Relaxed structures: Hf2GeSiO8

In Hf2GeSiO8, a fraction x of the Hf atoms was replaced by Pb. Every composition used one cell of 12 atoms with 2 of these sites, and the atoms and the lattice relaxed.

Hf2GeSiO8 (C2/m), relaxed in LDA (GPAW):
{"group": "C2/m", "cell": {"a": 9.118, "b": 5.953, "c": 4.574, "beta": 91.06}, "sites": [["Ge", "2b", 0, 0.5, 0], ["Hf", "4f", 0.25, 0.25, 0.5], ["O", "4i", 0.1407, 0.5, 0.2949], ["O", "4i", 0.1427, 0, 0.278], ["O", "8j", 0.0911, 0.237, 0.8195], ["Si", "2a", 0, 0, 0]]}

HfPbGeSiO8 (P-1), relaxed in PBE (VASP):
{"group": "P-1", "cell": {"a": 4.716, "b": 5.583, "c": 5.586, "alpha": 66.66, "beta": 89.27, "gamma": 89.28}, "sites": [["Ge", "1g", 0, 0.5, 0.5], ["Hf", "1e", 0.5, 0.5, 0], ["O", "2i", 0.1614, 0.8553, 0.3298], ["O", "2i", 0.1851, 0.3208, 0.8563], ["O", "2i", 0.2716, 0.8441, 0.8773], ["O", "2i", 0.2944, 0.3796, 0.3494], ["Pb", "1f", 0.5, 0, 0.5], ["Si", "1a", 0, 0, 0]]}

HfPbGeSiO8 (P-1), relaxed in SCAN (GPAW):
{"group": "P-1", "cell": {"a": 4.631, "b": 5.522, "c": 5.523, "alpha": 66.43, "beta": 89.28, "gamma": 89.35}, "sites": [["Ge", "1g", 0, 0.5, 0.5], ["Hf", "1f", 0.5, 0, 0.5], ["O", "2i", 0.1719, 0.33, 0.8497], ["O", "2i", 0.1884, 0.8504, 0.3213], ["O", "2i", 0.2661, 0.8713, 0.8445], ["O", "2i", 0.2848, 0.3496, 0.371], ["Pb", "1e", 0.5, 0.5, 0], ["Si", "1a", 0, 0, 0]]}

Pb2GeSiO8 (C2/m), relaxed in LDA (GPAW):
{"group": "C2/m", "cell": {"a": 9.189, "b": 6.118, "c": 4.659, "beta": 91.12}, "sites": [["Ge", "2b", 0, 0.5, 0], ["O", "4i", 0.1308, 0.5, 0.3014], ["O", "4i", 0.1357, 0, 0.277], ["O", "8j", 0.0911, 0.2376, 0.8344], ["Pb", "4f", 0.25, 0.25, 0.5], ["Si", "2a", 0, 0, 0]]}

Pb2GeSiO8 (C2/m), relaxed in PBE (VASP):
{"group": "C2/m", "cell": {"a": 9.421, "b": 6.253, "c": 4.783, "beta": 91.2}, "sites": [["Ge", "2b", 0, 0.5, 0], ["O", "4i", 0.1285, 0.5, 0.3018], ["O", "4i", 0.1353, 0, 0.2735], ["O", "8j", 0.0902, 0.2349, 0.8364], ["Pb", "4f", 0.25, 0.25, 0.5], ["Si", "2a", 0, 0, 0]]}
